Relaxed structures: Al3B3N5P

In Al3B3N5P, every P atom was replaced by As or Sb. Each began in the structure of Al3B3N5P, and the atoms and the lattice relaxed within its symmetry.

Al3B3N5P (Amm2), unstable to distortion according to a learned potential, relaxed in r2SCAN:
{"group": "Amm2", "cell": {"a": 5.39, "b": 2.714, "c": 17.988}, "sites": [["Al", "2a", 0, 0, 0.9034], ["Al", "2b", 0.5, 0, 0.5475], ["Al", "2b", 0.5, 0, 0.8159], ["B", "2a", 0, 0, 0.2553], ["B", "2a", 0, 0, 0.6322], ["B", "2b", 0.5, 0, 0.1814], ["N", "2a", 0, 0, 0.0945], ["N", "2a", 0, 0, 0.3384], ["N", "2a", 0, 0, 0.7166], ["N", "2b", 0.5, 0, 0.2594], ["N", "2b", 0.5, 0, 0.6447], ["P", "2b", 0.5, 0, 0.944]]}

Al3B3N5P (Amm2), unstable to distortion according to a learned potential, relaxed in PBE:
{"group": "Amm2", "cell": {"a": 5.381, "b": 2.725, "c": 18.185}, "sites": [["Al", "2a", 0, 0, 0.0973], ["Al", "2b", 0.5, 0, 0.184], ["Al", "2b", 0.5, 0, 0.4519], ["B", "2a", 0, 0, 0.3673], ["B", "2a", 0, 0, 0.7451], ["B", "2b", 0.5, 0, 0.8185], ["N", "2a", 0, 0, 0.2835], ["N", "2a", 0, 0, 0.6626], ["N", "2a", 0, 0, 0.9046], ["N", "2b", 0.5, 0, 0.3547], ["N", "2b", 0.5, 0, 0.7411], ["P", "2b", 0.5, 0, 0.0561]]}

Al3B3N5As (Amm2), unstable to distortion according to a learned potential, relaxed in r2SCAN:
{"group": "Amm2", "cell": {"a": 5.257, "b": 2.685, "c": 19.58}, "sites": [["Al", "2a", 0, 0, 0.8889], ["Al", "2b", 0.5, 0, 0.5603], ["Al", "2b", 0.5, 0, 0.8106], ["As", "2b", 0.5, 0, 0.938], ["B", "2a", 0, 0, 0.2525], ["B", "2a", 0, 0, 0.6399], ["B", "2b", 0.5, 0, 0.185], ["N", "2a", 0, 0, 0.1046], ["N", "2a", 0, 0, 0.329], ["N", "2a", 0, 0, 0.7169], ["N", "2b", 0.5, 0, 0.2567], ["N", "2b", 0.5, 0, 0.6509]]}

Al3B3N5As (Amm2), unstable to distortion according to a learned potential, relaxed in PBE:
{"group": "Amm2", "cell": {"a": 5.277, "b": 2.695, "c": 20.035}, "sites": [["Al", "2a", 0, 0, 0.1138], ["Al", "2b", 0.5, 0, 0.1898], ["Al", "2b", 0.5, 0, 0.4376], ["As", "2b", 0.5, 0, 0.0643], ["B", "2a", 0, 0, 0.3582], ["B", "2a", 0, 0, 0.748], ["B", "2b", 0.5, 0, 0.8143], ["N", "2a", 0, 0, 0.2829], ["N", "2a", 0, 0, 0.6732], ["N", "2a", 0, 0, 0.8927], ["N", "2b", 0.5, 0, 0.348], ["N", "2b", 0.5, 0, 0.7439]]}

Al3B3N5Sb (Amm2), unstable to distortion according to a learned potential, relaxed in PBE:
{"group": "Amm2", "cell": {"a": 5.512, "b": 2.72, "c": 22.216}, "sites": [["Al", "2a", 0, 0, 0.868], ["Al", "2b", 0.5, 0, 0.5782], ["Al", "2b", 0.5, 0, 0.8027], ["B", "2a", 0, 0, 0.2493], ["B", "2a", 0, 0, 0.6504], ["B", "2b", 0.5, 0, 0.1906], ["N", "2a", 0, 0, 0.1208], ["N", "2a", 0, 0, 0.3159], ["N", "2a", 0, 0, 0.7183], ["N", "2b", 0.5, 0, 0.2544], ["N", "2b", 0.5, 0, 0.6599], ["Sb", "2b", 0.5, 0, 0.9247]]}
